Relaxed structures: TiNi2AuZn2

Biaxial strain was applied to TiNi2AuZn2 in the (100) plane. Positive strain is tensile. The atoms and the rest of the lattice relaxed, so that the only stress is the imposed one.

TiNi2AuZn2 (P4mm), -0.8% biaxial strain in the (100) plane, relaxed in PBE:
{"group": "Pmm2", "cell": {"a": 2.933, "b": 2.996, "c": 9.454}, "sites": [["Au", "1a", 0, 0, 0.0099], ["Ni", "1a", 0, 0, 0.3481], ["Ni", "1a", 0, 0, 0.645], ["Ti", "1d", 0.5, 0.5, 0.8019], ["Zn", "1d", 0.5, 0.5, 0.2012], ["Zn", "1d", 0.5, 0.5, 0.494]]}

TiNi2AuZn2 (P4mm), -1.6% biaxial strain in the (100) plane, relaxed in PBE:
{"group": "Pmm2", "cell": {"a": 2.909, "b": 3.041, "c": 9.378}, "sites": [["Au", "1a", 0, 0, 0.0103], ["Ni", "1a", 0, 0, 0.348], ["Ni", "1a", 0, 0, 0.6447], ["Ti", "1d", 0.5, 0.5, 0.8019], ["Zn", "1d", 0.5, 0.5, 0.2013], ["Zn", "1d", 0.5, 0.5, 0.4939]]}

TiNi2AuZn2 (P4mm), -2.4% biaxial strain in the (100) plane, relaxed in PBE:
{"group": "Pmm2", "cell": {"a": 2.885, "b": 3.089, "c": 9.302}, "sites": [["Au", "1a", 0, 0, 0.0107], ["Ni", "1a", 0, 0, 0.3479], ["Ni", "1a", 0, 0, 0.6443], ["Ti", "1d", 0.5, 0.5, 0.802], ["Zn", "1d", 0.5, 0.5, 0.2014], ["Zn", "1d", 0.5, 0.5, 0.4938]]}

TiNi2AuZn2 (P4mm), -2.4% biaxial strain in the (100) plane, other dimensions held, relaxed in PBE:
{"group": "Pmm2", "cell": {"a": 2.885, "b": 2.956, "c": 9.302}, "sites": [["Au", "1a", 0, 0, 0.0114], ["Ni", "1a", 0, 0, 0.3475], ["Ni", "1a", 0, 0, 0.6437], ["Ti", "1d", 0.5, 0.5, 0.8027], ["Zn", "1d", 0.5, 0.5, 0.201], ["Zn", "1d", 0.5, 0.5, 0.4937]]}
